Relaxed structures: PbSnNF

Biaxial strain was applied to a sheet of PbSnNF in its plane. Positive strain is tensile. Only the atoms relaxed in the strained cells.

A sheet of PbSnNF, relaxed in PBEsol (VASP):
4
Lattice="4.1581 0 0 0 3.5849 0 0 0 15.5216" pbc="T T F"
Pb 2.079 0 6.574
N 0 0 7.749
F 2.079 1.792 8.186
Sn 0 1.792 9.086

A sheet of PbSnNF, -2.4% biaxial strain in its plane, relaxed in PBEsol (VASP):
4
Lattice="4.0555 0 0 0 3.5019 0 0 0 15.5216" pbc="T T F"
Pb 2.028 0 6.53
N 0 0 7.734
F 2.028 1.751 8.221
Sn 0 1.751 9.11

A sheet of PbSnNF, -1.2% biaxial strain in its plane, relaxed in PBEsol (VASP):
4
Lattice="4.1054 0 0 0 3.545 0 0 0 15.5216" pbc="T T F"
Pb 2.053 0 6.553
N 0 0 7.743
F 2.053 1.772 8.201
Sn 0 1.772 9.098

A sheet of PbSnNF, +1.2% biaxial strain in its plane, relaxed in PBEsol (VASP):
4
Lattice="4.2051 0 0 0 3.6311 0 0 0 15.5216" pbc="T T F"
Pb 2.103 0 6.596
N 0 0 7.758
F 2.103 1.816 8.168
Sn 0 1.816 9.074

A sheet of PbSnNF, +2.4% biaxial strain in its plane, relaxed in PBEsol (VASP):
4
Lattice="4.2549 0 0 0 3.6742 0 0 0 15.5216" pbc="T T F"
Pb 2.127 0 6.616
N 0 0 7.763
F 2.127 1.837 8.154
Sn 0 1.837 9.062
